Relaxed structures: MgZn3Si2O8

In MgZn3Si2O8, one Mg atom in 4 was replaced by Li, Al or Au. All runs used one cell of 56 atoms, in which the atoms and the lattice relaxed.

MgZn3Si2O8 (Imm2), relaxed in r2SCAN+D3(BJ):
{"group": "Imm2", "cell": {"a": 5.61, "b": 5.728, "c": 8.425}, "sites": [["Mg", "2b", 0, 0.5, 0.7354], ["O", "4c", 0.2433, 0.5, 0.1684], ["O", "4c", 0.2455, 0, 0.0815], ["O", "4d", 0, 0.2134, 0.873], ["O", "4d", 0, 0.2857, 0.3761], ["Si", "4c", 0.2482, 0, 0.8759], ["Zn", "2a", 0, 0, 0.5153], ["Zn", "4d", 0, 0.2491, 0.1248]]}

Li substituting for Mg in MgZn3Si2O8 (Imm2), 1 in 4, spin-polarized, relaxed in r2SCAN:
{"group": "Fmm2", "cell": {"a": 11.194, "b": 11.504, "c": 16.899}, "sites": [["Li", "4a", 0, 0, 0.3658], ["Mg", "4a", 0, 0, 0.8677], ["Mg", "8b", 0.25, 0.25, 0.1184], ["O", "8c", 0, 0.1065, 0.6885], ["O", "8c", 0, 0.1069, 0.1877], ["O", "8c", 0, 0.1413, 0.9367], ["O", "8c", 0, 0.1482, 0.4365], ["O", "8d", 0.1209, 0, 0.5839], ["O", "8d", 0.1218, 0, 0.084], ["O", "8d", 0.1274, 0, 0.2902], ["O", "8d", 0.1287, 0, 0.7913], ["O", "16e", 0.1224, 0.2491, 0.0415], ["O", "16e", 0.1299, 0.2472, 0.8335], ["O", "16e", 0.2492, 0.1063, 0.6861], ["O", "16e", 0.2495, 0.1437, 0.4384], ["Si", "8d", 0.1257, 0, 0.688], ["Si", "8d", 0.1261, 0, 0.1883], ["Si", "16e", 0.1229, 0.2496, 0.4381], ["Zn", "8c", 0, 0.1247, 0.5604], ["Zn", "8c", 0, 0.125, 0.0624], ["Zn", "8c", 0, 0.2482, 0.2579], ["Zn", "8d", 0.249, 0, 0.5065], ["Zn", "16e", 0.2464, 0.1231, 0.3136]]}

Li substituting for Mg in MgZn3Si2O8 (Imm2), 1 in 4, spin-polarized, relaxed in PBEsol:
{"group": "Fmm2", "cell": {"a": 11.212, "b": 11.505, "c": 16.932}, "sites": [["Li", "4a", 0, 0, 0.366], ["Mg", "4a", 0, 0, 0.8677], ["Mg", "8b", 0.25, 0.25, 0.1185], ["O", "8c", 0, 0.1069, 0.6885], ["O", "8c", 0, 0.1074, 0.1878], ["O", "8c", 0, 0.1412, 0.9367], ["O", "8c", 0, 0.1476, 0.4363], ["O", "8d", 0.1208, 0, 0.5835], ["O", "8d", 0.1216, 0, 0.0838], ["O", "8d", 0.1271, 0, 0.2905], ["O", "8d", 0.1288, 0, 0.7914], ["O", "16e", 0.1223, 0.2492, 0.0417], ["O", "16e", 0.13, 0.2471, 0.8333], ["O", "16e", 0.2492, 0.1065, 0.6861], ["O", "16e", 0.2496, 0.1433, 0.4384], ["Si", "8d", 0.1258, 0, 0.688], ["Si", "8d", 0.1262, 0, 0.1884], ["Si", "16e", 0.1228, 0.2496, 0.4381], ["Zn", "8c", 0, 0.1247, 0.5602], ["Zn", "8c", 0, 0.1251, 0.0624], ["Zn", "8c", 0, 0.2483, 0.2581], ["Zn", "8d", 0.2493, 0, 0.5067], ["Zn", "16e", 0.2463, 0.1229, 0.3136]]}

Li substituting for Mg in MgZn3Si2O8 (Imm2), 1 in 4, spin-polarized, relaxed in r2SCAN+D3(BJ):
{"group": "Fmm2", "cell": {"a": 11.158, "b": 11.456, "c": 16.852}, "sites": [["Li", "4a", 0, 0, 0.3662], ["Mg", "4a", 0, 0, 0.8679], ["Mg", "8b", 0.25, 0.25, 0.1186], ["O", "8c", 0, 0.1067, 0.6885], ["O", "8c", 0, 0.1071, 0.1876], ["O", "8c", 0, 0.1413, 0.9368], ["O", "8c", 0, 0.1475, 0.4364], ["O", "8d", 0.1212, 0, 0.5839], ["O", "8d", 0.1221, 0, 0.084], ["O", "8d", 0.1268, 0, 0.2904], ["O", "8d", 0.1285, 0, 0.7914], ["O", "16e", 0.1227, 0.2492, 0.0416], ["O", "16e", 0.1297, 0.2472, 0.8334], ["O", "16e", 0.2493, 0.1066, 0.6864], ["O", "16e", 0.2496, 0.1434, 0.4382], ["Si", "8d", 0.1257, 0, 0.6881], ["Si", "8d", 0.1261, 0, 0.1883], ["Si", "16e", 0.1229, 0.2494, 0.4381], ["Zn", "8c", 0, 0.1246, 0.5603], ["Zn", "8c", 0, 0.125, 0.0623], ["Zn", "8c", 0, 0.2482, 0.2576], ["Zn", "8d", 0.2491, 0, 0.5063], ["Zn", "16e", 0.2463, 0.123, 0.3136]]}

Li substituting for Mg in MgZn3Si2O8 (Imm2), 1 in 4, spin-polarized, relaxed in HSE06:
{"group": "Fmm2", "cell": {"a": 11.201, "b": 11.538, "c": 16.878}, "sites": [["Li", "4a", 0, 0, 0.3654], ["Mg", "4a", 0, 0, 0.8675], ["Mg", "8b", 0.25, 0.25, 0.1179], ["O", "8c", 0, 0.1058, 0.6892], ["O", "8c", 0, 0.106, 0.1886], ["O", "8c", 0, 0.1419, 0.936], ["O", "8c", 0, 0.1489, 0.4362], ["O", "8d", 0.1211, 0, 0.5846], ["O", "8d", 0.1217, 0, 0.0843], ["O", "8d", 0.1281, 0, 0.2901], ["O", "8d", 0.1293, 0, 0.7915], ["O", "16e", 0.1227, 0.2491, 0.0413], ["O", "16e", 0.1303, 0.2478, 0.8334], ["O", "16e", 0.2496, 0.1061, 0.6864], ["O", "16e", 0.2497, 0.1441, 0.4381], ["Si", "8d", 0.1256, 0, 0.6879], ["Si", "8d", 0.1264, 0, 0.1876], ["Si", "16e", 0.1231, 0.2495, 0.4385], ["Zn", "8c", 0, 0.1246, 0.5603], ["Zn", "8c", 0, 0.1251, 0.0622], ["Zn", "8c", 0, 0.2488, 0.2576], ["Zn", "8d", 0.2489, 0, 0.507], ["Zn", "16e", 0.2466, 0.1234, 0.3136]]}

Al substituting for Mg in MgZn3Si2O8 (Imm2), 1 in 4, relaxed in r2SCAN:
{"group": "Fmm2", "cell": {"a": 11.295, "b": 11.589, "c": 16.781}, "sites": [["Al", "4a", 0, 0, 0.366], ["Mg", "4a", 0, 0, 0.8696], ["Mg", "8b", 0.25, 0.25, 0.1178], ["O", "8c", 0, 0.1048, 0.189], ["O", "8c", 0, 0.1054, 0.6891], ["O", "8c", 0, 0.1299, 0.4313], ["O", "8c", 0, 0.151, 0.9352], ["O", "8d", 0.1201, 0, 0.0833], ["O", "8d", 0.1211, 0, 0.297], ["O", "8d", 0.123, 0, 0.5852], ["O", "8d", 0.1288, 0, 0.7924], ["O", "16e", 0.1211, 0.2458, 0.5398], ["O", "16e", 0.1289, 0.2477, 0.3332], ["O", "16e", 0.2463, 0.1049, 0.1883], ["O", "16e", 0.2479, 0.1445, 0.9379], ["Si", "8d", 0.1241, 0, 0.1878], ["Si", "8d", 0.1259, 0, 0.6889], ["Si", "16e", 0.1264, 0.2487, 0.4369], ["Zn", "8c", 0, 0.1227, 0.5622], ["Zn", "8c", 0, 0.1268, 0.0618], ["Zn", "8c", 0, 0.2493, 0.7567], ["Zn", "8d", 0.2497, 0, 0.0071], ["Zn", "16e", 0.2488, 0.1252, 0.8125]]}

Al substituting for Mg in MgZn3Si2O8 (Imm2), 1 in 4, relaxed in PBEsol:
{"group": "Fmm2", "cell": {"a": 11.316, "b": 11.581, "c": 16.819}, "sites": [["Al", "4a", 0, 0, 0.3658], ["Mg", "4a", 0, 0, 0.8697], ["Mg", "8b", 0.25, 0.25, 0.1178], ["O", "8c", 0, 0.1054, 0.189], ["O", "8c", 0, 0.106, 0.6892], ["O", "8c", 0, 0.1303, 0.4314], ["O", "8c", 0, 0.1506, 0.9352], ["O", "8d", 0.1201, 0, 0.083], ["O", "8d", 0.1213, 0, 0.2969], ["O", "8d", 0.1228, 0, 0.5849], ["O", "8d", 0.1289, 0, 0.7925], ["O", "16e", 0.1209, 0.2459, 0.54], ["O", "16e", 0.129, 0.2476, 0.3329], ["O", "16e", 0.2465, 0.1052, 0.1882], ["O", "16e", 0.248, 0.1439, 0.938], ["Si", "8d", 0.1242, 0, 0.1878], ["Si", "8d", 0.1261, 0, 0.6889], ["Si", "16e", 0.1261, 0.2483, 0.4369], ["Zn", "8c", 0, 0.1229, 0.5625], ["Zn", "8c", 0, 0.1268, 0.0617], ["Zn", "8c", 0, 0.2494, 0.757], ["Zn", "8d", 0.2497, 0, 0.0073], ["Zn", "16e", 0.2487, 0.1251, 0.8126]]}

Al substituting for Mg in MgZn3Si2O8 (Imm2), 1 in 4, relaxed in r2SCAN+D3(BJ):
{"group": "Fmm2", "cell": {"a": 11.257, "b": 11.543, "c": 16.738}, "sites": [["Al", "4a", 0, 0, 0.3661], ["Mg", "4a", 0, 0, 0.8699], ["Mg", "8b", 0.25, 0.25, 0.1181], ["O", "8c", 0, 0.105, 0.189], ["O", "8c", 0, 0.1056, 0.6889], ["O", "8c", 0, 0.13, 0.4315], ["O", "8c", 0, 0.1506, 0.9353], ["O", "8d", 0.1204, 0, 0.0833], ["O", "8d", 0.121, 0, 0.297], ["O", "8d", 0.1231, 0, 0.5851], ["O", "8d", 0.1285, 0, 0.7925], ["O", "16e", 0.1213, 0.2459, 0.54], ["O", "16e", 0.1287, 0.2476, 0.3332], ["O", "16e", 0.2464, 0.1052, 0.1883], ["O", "16e", 0.248, 0.1443, 0.9378], ["Si", "8d", 0.1241, 0, 0.1878], ["Si", "8d", 0.1259, 0, 0.6888], ["Si", "16e", 0.1264, 0.2487, 0.4369], ["Zn", "8c", 0, 0.1227, 0.5622], ["Zn", "8c", 0, 0.1268, 0.0619], ["Zn", "8c", 0, 0.2493, 0.7564], ["Zn", "8d", 0.2497, 0, 0.0068], ["Zn", "16e", 0.2487, 0.1252, 0.8125]]}

Au substituting for Mg in MgZn3Si2O8 (Imm2), 1 in 4, spin-polarized, relaxed in r2SCAN:
{"group": "Fmm2", "cell": {"a": 11.277, "b": 11.724, "c": 16.777}, "sites": [["Au", "4a", 0, 0, 0.3987], ["Mg", "4a", 0, 0, 0.8653], ["Mg", "8b", 0.25, 0.25, 0.1181], ["O", "8c", 0, 0.1055, 0.1875], ["O", "8c", 0, 0.106, 0.6885], ["O", "8c", 0, 0.1372, 0.9363], ["O", "8c", 0, 0.1626, 0.4361], ["O", "8d", 0.1185, 0, 0.5827], ["O", "8d", 0.122, 0, 0.0823], ["O", "8d", 0.1294, 0, 0.7904], ["O", "8d", 0.1313, 0, 0.2886], ["O", "16e", 0.122, 0.2474, 0.0411], ["O", "16e", 0.1302, 0.246, 0.8332], ["O", "16e", 0.249, 0.1053, 0.6842], ["O", "16e", 0.2495, 0.1444, 0.4384], ["Si", "8d", 0.1261, 0, 0.6875], ["Si", "8d", 0.1262, 0, 0.1863], ["Si", "16e", 0.1258, 0.2411, 0.9376], ["Zn", "8c", 0, 0.1234, 0.0622], ["Zn", "8c", 0, 0.1293, 0.565], ["Zn", "8c", 0, 0.2471, 0.258], ["Zn", "8d", 0.2466, 0, 0.5062], ["Zn", "16e", 0.2464, 0.1239, 0.3117]]}

Au substituting for Mg in MgZn3Si2O8 (Imm2), 1 in 4, spin-polarized, relaxed in PBEsol:
{"group": "Fmm2", "cell": {"a": 11.29, "b": 11.729, "c": 16.795}, "sites": [["Au", "4a", 0, 0, 0.4007], ["Mg", "4a", 0, 0, 0.8655], ["Mg", "8b", 0.25, 0.25, 0.1181], ["O", "8c", 0, 0.1059, 0.1875], ["O", "8c", 0, 0.1063, 0.6888], ["O", "8c", 0, 0.1373, 0.9362], ["O", "8c", 0, 0.1626, 0.4352], ["O", "8d", 0.1183, 0, 0.5827], ["O", "8d", 0.1221, 0, 0.0817], ["O", "8d", 0.1298, 0, 0.7908], ["O", "8d", 0.131, 0, 0.2891], ["O", "16e", 0.1217, 0.2477, 0.0412], ["O", "16e", 0.1307, 0.2455, 0.8326], ["O", "16e", 0.2492, 0.1054, 0.6842], ["O", "16e", 0.2492, 0.1442, 0.4384], ["Si", "8d", 0.1262, 0, 0.6877], ["Si", "8d", 0.1263, 0, 0.1863], ["Si", "16e", 0.1258, 0.2413, 0.9375], ["Zn", "8c", 0, 0.1235, 0.0621], ["Zn", "8c", 0, 0.129, 0.5647], ["Zn", "8c", 0, 0.2471, 0.2582], ["Zn", "8d", 0.2456, 0, 0.5061], ["Zn", "16e", 0.2458, 0.1236, 0.3118]]}

Au substituting for Mg in MgZn3Si2O8 (Imm2), 1 in 4, spin-polarized, relaxed in r2SCAN+D3(BJ):
{"group": "Fmm2", "cell": {"a": 11.238, "b": 11.682, "c": 16.726}, "sites": [["Au", "4a", 0, 0, 0.3989], ["Mg", "4a", 0, 0, 0.8654], ["Mg", "8b", 0.25, 0.25, 0.1184], ["O", "8c", 0, 0.1057, 0.1874], ["O", "8c", 0, 0.1062, 0.6885], ["O", "8c", 0, 0.1369, 0.9364], ["O", "8c", 0, 0.1628, 0.4361], ["O", "8d", 0.1186, 0, 0.5826], ["O", "8d", 0.1222, 0, 0.0821], ["O", "8d", 0.1294, 0, 0.7906], ["O", "8d", 0.1308, 0, 0.2888], ["O", "16e", 0.1222, 0.2473, 0.0413], ["O", "16e", 0.1301, 0.2459, 0.8331], ["O", "16e", 0.2491, 0.1055, 0.6843], ["O", "16e", 0.2493, 0.1443, 0.4383], ["Si", "8d", 0.1261, 0, 0.6876], ["Si", "8d", 0.1261, 0, 0.1863], ["Si", "16e", 0.1259, 0.241, 0.9376], ["Zn", "8c", 0, 0.1234, 0.0622], ["Zn", "8c", 0, 0.1294, 0.5649], ["Zn", "8c", 0, 0.2474, 0.2576], ["Zn", "8d", 0.2465, 0, 0.5059], ["Zn", "16e", 0.2462, 0.1239, 0.3117]]}

Au substituting for Mg in MgZn3Si2O8 (Imm2), 1 in 4, spin-polarized, relaxed in HSE06:
{"group": "Fmm2", "cell": {"a": 11.28, "b": 11.731, "c": 16.775}, "sites": [["Au", "4a", 0, 0, 0.3954], ["Mg", "4a", 0, 0, 0.865], ["Mg", "8b", 0.25, 0.25, 0.1176], ["O", "8c", 0, 0.1052, 0.1877], ["O", "8c", 0, 0.1057, 0.6885], ["O", "8c", 0, 0.1382, 0.9361], ["O", "8c", 0, 0.1612, 0.4357], ["O", "8d", 0.1185, 0, 0.5827], ["O", "8d", 0.1215, 0, 0.0828], ["O", "8d", 0.1292, 0, 0.7902], ["O", "8d", 0.1311, 0, 0.2889], ["O", "16e", 0.1218, 0.2477, 0.0409], ["O", "16e", 0.1303, 0.2465, 0.8336], ["O", "16e", 0.2492, 0.105, 0.6842], ["O", "16e", 0.2496, 0.1447, 0.4386], ["Si", "8d", 0.1258, 0, 0.1867], ["Si", "8d", 0.1261, 0, 0.6874], ["Si", "16e", 0.1259, 0.2417, 0.9375], ["Zn", "8c", 0, 0.1236, 0.0623], ["Zn", "8c", 0, 0.1294, 0.5654], ["Zn", "8c", 0, 0.2473, 0.2584], ["Zn", "8d", 0.2478, 0, 0.507], ["Zn", "16e", 0.2471, 0.124, 0.3116]]}
